Crystal record: Mg2BeZn3S6 (P3m1)

This crystal was derived from Mg2CdZn3S6 (P3m1; itself made from ZnS by substitution) by replacing Cd by Be.

r2SCAN: meta-GGA DFT (VASP), gave the structure
HSE06@PBE: hybrid DFT (GPAW), at the r2SCAN geometry
LDA: plane-wave DFT (VASP), relaxed for itself

Computing times, on virtual CPUs of a shared server
Method | k-points | One run
r2SCAN (VASP) | 8×8×2 | not given
r2SCAN (GPAW) | 8×8×2 | 8.5 min on 8 CPUs
LDA (VASP) | 8×8×2 | not given
GLLB-SC (GPAW) | 8×8×2 | 74 s on 4 CPUs
HSE06@PBE (GPAW) | 5×5×1 | 1.7 min on 4 CPUs
One run is the wall time to compute the 12-atom cell from scratch, at fixed geometry with those k-points, plus any analysis of its bands, orbitals and charges, which differs between methods.

The formation energy's elemental references include the S8 molecule.

Property | Method and value
Band gap (eV) | r2SCAN gives 3.21, HSE06@PBE gives 3.78, LDA gives 2.56
Formation energy (eV/atom) | r2SCAN gives −1.196, LDA gives −1.100
Volume per atom (Å³) | r2SCAN gives 19.69, LDA gives 18.91
Harmonic-mean electron mass (m_e) | r2SCAN gives 0.248, LDA gives 0.218
Harmonic-mean hole mass (m_e) | r2SCAN gives 0.59, LDA gives 0.54

In r2SCAN the gap is direct; the valence edge is mainly S p; the conduction edge is mainly S s and Zn s.

At 0 K, the machine-learned potential PET-OMat-S+D3(BJ) finds no imaginary vibration in a supercell of 48 atoms.

The crystal is trigonal (P3m1). Its primitive cell in extended XYZ format, in Å:
12
Lattice="3.8052 0 0 -1.9026 -3.2954 0 0 0 -18.8396" pbc="T T T"
Mg 1.903 -1.098 -3.065
Mg 0 -2.197 -12.684
S 1.903 -1.098 -0.625
S 0 -2.197 -10.246
S 0 -2.197 -3.996
S 1.903 -1.098 -13.609
S 0 0 -7.11
S 0 0 -16.315
Zn 0 -2.197 -6.318
Zn 0 0 -9.433
Zn 0 0 -18.645
Be 1.903 -1.098 -15.702